Relaxed structures: Rb2PbCl6

One point defect at a time was put into Rb2PbCl6: Rb vacancy; H interstitial. The perfect cell has 36 atoms. Its lattice was held, and the atoms relaxed.

Rb2PbCl6 (Fm-3m), relaxed in WC (SIESTA):
{"group": "Fm-3m", "cell": {"a": 10.082}, "sites": [["Cl", "24e", 0, 0, 0.2546], ["Pb", "4a", 0, 0, 0], ["Rb", "8c", 0.25, 0.25, 0.25]]}

A neutral Rb vacancy in Rb2PbCl6 (Fm-3m), 36-atom cell, spin-polarized, relaxed in r2SCAN (VASP):
{"group": "P-43m", "cell": {"a": 10.281}, "sites": [["Cl", "12i", 0.0035, 0.2554, 0.7446], ["Cl", "12i", 0.2519, 0.2519, 0.5025], ["Pb", "4e", 0.2487, 0.2487, 0.7513], ["Rb", "1b", 0.5, 0.5, 0.5], ["Rb", "3c", 0, 0.5, 0.5], ["Rb", "3d", 0, 0, 0.5]]}

A neutral Rb vacancy in Rb2PbCl6 (Fm-3m), 36-atom cell, spin-polarized, relaxed in PBEsol (VASP):
{"group": "P-43m", "cell": {"a": 10.199}, "sites": [["Cl", "12i", 0.002, 0.2559, 0.7441], ["Cl", "12i", 0.2521, 0.2521, 0.5011], ["Pb", "4e", 0.2488, 0.2488, 0.7512], ["Rb", "1b", 0.5, 0.5, 0.5], ["Rb", "3c", 0, 0.5, 0.5], ["Rb", "3d", 0, 0, 0.5]]}

A neutral Rb vacancy in Rb2PbCl6 (Fm-3m), 36-atom cell, spin-polarized, relaxed in WC (SIESTA):
{"group": "P-43m", "cell": {"a": 10.082}, "sites": [["Cl", "12i", 0.0056, 0.2565, 0.2565], ["Cl", "12i", 0.2518, 0.2518, 0.4961], ["Pb", "4e", 0.2472, 0.2472, 0.7528], ["Rb", "1b", 0.5, 0.5, 0.5], ["Rb", "3c", 0, 0.5, 0.5], ["Rb", "3d", 0, 0, 0.5]]}

A neutral H interstitial in Rb2PbCl6 (Fm-3m), 36-atom cell, spin-polarized, relaxed in r2SCAN (VASP):
{"group": "Pm-3m", "cell": {"a": 10.281}, "sites": [["Cl", "6e", 0, 0, 0.247], ["Cl", "6f", 0.2483, 0.5, 0.5], ["Cl", "12h", 0, 0.2525, 0.5], ["H", "1b", 0.5, 0.5, 0.5], ["Pb", "1a", 0, 0, 0], ["Pb", "3c", 0, 0.5, 0.5], ["Rb", "8g", 0.2493, 0.2493, 0.2493]]}

A neutral H interstitial in Rb2PbCl6 (Fm-3m), 36-atom cell, spin-polarized, relaxed in PBEsol (VASP):
{"group": "Pm-3m", "cell": {"a": 10.199}, "sites": [["Cl", "6e", 0, 0, 0.2488], ["Cl", "6f", 0.2539, 0.5, 0.5], ["Cl", "12h", 0, 0.2505, 0.5], ["H", "1b", 0.5, 0.5, 0.5], ["Pb", "1a", 0, 0, 0], ["Pb", "3c", 0, 0.5, 0.5], ["Rb", "8g", 0.2492, 0.2492, 0.2492]]}
